Computed properties of HfSnGeSiO8 (P2)

HfSnGeSiO8 was modelled from Zr2GeSiO8 (I-4; itself made from ZrSiO4 by substitution) by replacing Zr by Sn, then making a 2 + 2 superlattice of Sn and Hf (001) planes.

Method
The geometry is from PBEsol (VASP, 520 eV cutoff) under symmetry constraints. Single-point runs followed with the hybrid PBE0@PBE (GPAW). Values from the machine-learned potential MACE-MPA-0 follow a separate relaxation.

Computing times, on virtual CPUs of a shared server
Method | k-points | One run
PBEsol (VASP) | 4×4×2 | not given
PBE0@PBE (GPAW) | 2×2×1 | 1.9 min on 4 CPUs
MACE-MPA-0 | n/a | under 1 s on 1 CPU
One run is the wall time to compute the 24-atom cell from scratch, at fixed geometry with those k-points, plus any analysis of its bands, orbitals and charges, which differs between methods.

Structure
Monoclinic, P2 (No. 3), with a = 4.766 Å, b = 10.548 Å, c = 4.771 Å, β = 90.0°
O 2e (0.277, 0.8319, 0.670), 2e (0.775, 0.3311, 0.173), 2e (0.668, 0.5812, 0.246), 2e (0.175, 0.0764, 0.751), 2e (0.253, 0.9203, 0.169), 2e (0.249, 0.4224, 0.329), 2e (0.173, 0.6700, 0.224), 2e (0.328, 0.1669, 0.279)
Si 1a (0, 0.9987, 0), 1d (1/2, 0.5020, 1/2)
Ge 1b (0, 0.7502, 1/2), 1c (1/2, 0.2479, 0)
Hf 1d (1/2, 0.9981, 1/2), 1c (1/2, 0.7515, 0)
Sn 1a (0, 0.5008, 0), 1b (0, 0.2504, 1/2)

Properties
Property | Method and value
Band gap (eV) | PBEsol gives 2.47, PBE0@PBE gives 5.01
Formation energy (eV/atom) | PBEsol gives −2.462, MACE-MPA-0 gives −2.477
Volume per atom (Å³) | PBEsol gives 10.00, MACE-MPA-0 gives 10.31
Bulk modulus (GPa) | MACE-MPA-0 gives 203

In PBEsol the gap is nearly direct in this ordered cell; the valence edge is mainly O p; the conduction edge is mainly Sn s and O s.

Stability
At 0 K, MACE-MPA-0 finds no imaginary vibration at the zone centre.